Crystal record: PtCoSn (C2/m)

PtCoSn was modelled from PtNiGa (C2/m) by replacing Ni by Co, then replacing Ga by Sn.

The geometry is from PBEsol (our DFT code, 420 eV cutoff) under symmetry constraints. Single-point runs followed with r2SCAN (VASP) and TM (VASP). Values from the machine-learned potential MACE-MPA-0 follow a separate relaxation.

Computing times, on virtual CPUs of a shared AMD EPYC server
Method | k-points | One run
PBEsol (our DFT code) | 11×11×8 | 2.3 min on 2 CPUs
r2SCAN (VASP) | 11×11×8 | not given
TM (VASP) | 11×11×8 | not given
MACE-MPA-0 | n/a | under 1 s on 1 CPU
PBEsol+DMFT (w2dynamics) | 10×10×6 | not given
One run is the wall time to compute the 6-atom cell from scratch, at fixed geometry with those k-points, plus any analysis of its bands, orbitals and charges, which differs between methods. DMFT's k-points and times are for primitive cells, which can have fewer atoms, and one run covers its bands and all the iterations of its loop.

TM is Tao and Mo's meta-GGA, which comes from an expansion of the density matrix. The density of states is a broadened average over interpolated bands, and can be 20% or more from the value at the Fermi level itself. Bulk PtCoSn was computed with parallel spins. At its relaxed geometry under PBEsol, the lower of two antiparallel starts ends within 15 meV per magnetic atom, so the true order is left open.

The crystal is monoclinic (C2/m). Its primitive cell in POSCAR format:
PtCoSn
1.0
4.4857 -1.9027 -0.0205
4.4857 1.9027 -0.0205
-1.36 0 5.3183
Co Sn Pt
2 2 2
Direct
0 0 0
0 0 0.5
0.3647 0.3647 0.6972
0.6353 0.6353 0.3028
0.3212 0.3212 0.1857
0.6788 0.6788 0.8143

Property | PBEsol | MACE-MPA-0 | r2SCAN | TM
Formation energy (eV/atom) | −0.132 | −0.125 | n/a | n/a
Spin moment per atom (μB) | 0.24 | n/a | 0.48 | 0.37
Volume per atom (Å³) | 15.11 | 15.68 | n/a | n/a
Bulk modulus (GPa) | 180 | 163 | n/a | n/a
Density of states at E_F (states/eV per atom) | 0.82 | n/a | 0.45 | 0.46
Shear modulus (GPa) | 61 | 47 | n/a | n/a

It has no band gap in PBEsol, and the states at the Fermi level are mainly Co d. The hybrid HSEsol in our DFT code has no result, as it relaxes the parent to another structure. The hybrid HSE06 in our DFT code has no result, as it relaxes the parent to another structure. Dynamical mean-field theory (PBEsol+DMFT in w2dynamics; U = 7.3 eV and J = 0.88 eV on Co d) describes the paramagnet at 600 K. Such results depend on U and J. The paramagnet is a Fermi liquid. It has a mass enhancement of 2.1 and unscreened d moments of up to 0.8 μB.

At 0 K, PBEsol finds no imaginary vibration at the zone centre.